Monoclinic MoCrC2S2 from first principles

MoCrC2S2 was derived from MoCrC2Te2 (P2/m; itself made from CrSb2 by substitution) by replacing Te by S.

Method
The DFT code relaxed the cell in PBEsol, with the DFT code's soft PAW datasets, plane waves to 420 eV, Gaussian smearing of 0.1 eV. A copy was also relaxed with the machine-learned potential PET-OMat-S.

Computing times, on virtual CPUs of a shared Intel Xeon (Granite Rapids) server
Method | k-points | One run
PBEsol | 8×13×7 | 76 s on 1 CPU
r2SCAN | 8×13×7 | 2.4 min on 1 CPU
PET-OMat-S | n/a | under 1 s on 1 CPU
One run is the wall time to compute the 6-atom cell from scratch, at fixed geometry with those k-points, plus any analysis of its bands, orbitals and charges, which differs between methods.

A machine-learned potential finds that this structure, once disturbed, distorts and gains at least 73 meV per atom. The properties listed below are for a state with no moment on Cr. The formation energy's elemental references include diamond-cubic C and the S8 molecule. The density of states is a broadened average over interpolated bands, and can be 20% or more from the value at the Fermi level itself.

Structure
The crystal is monoclinic, P2/m (No. 10), with a = 4.700 Å, b = 2.992 Å, c = 5.641 Å, β = 102.3°. Its sites are C 2m (0.244, 0, 0.309); Cr 1a (0, 0, 0); Mo 1h (1/2, 1/2, 1/2); S 2n (0.708, 1/2, 0.143).

Properties
Property | PBEsol | PET-OMat-S
Formation energy (eV/atom) | 0.455 | 0.522
Volume per atom (Å³) | 12.92 | 13.43
Bulk modulus (GPa) | n/a | 126
Density of states at E_F (states/eV per atom) | 0.50 | n/a

It has no band gap in PBEsol, and the states at the Fermi level are mainly Cr d and Mo d.

Stability
At 0 K, PET-OMat-S finds it unstable, with imaginary vibration at the zone centre (down to 342i cm⁻¹). In PBEsol it is unstable against its elements.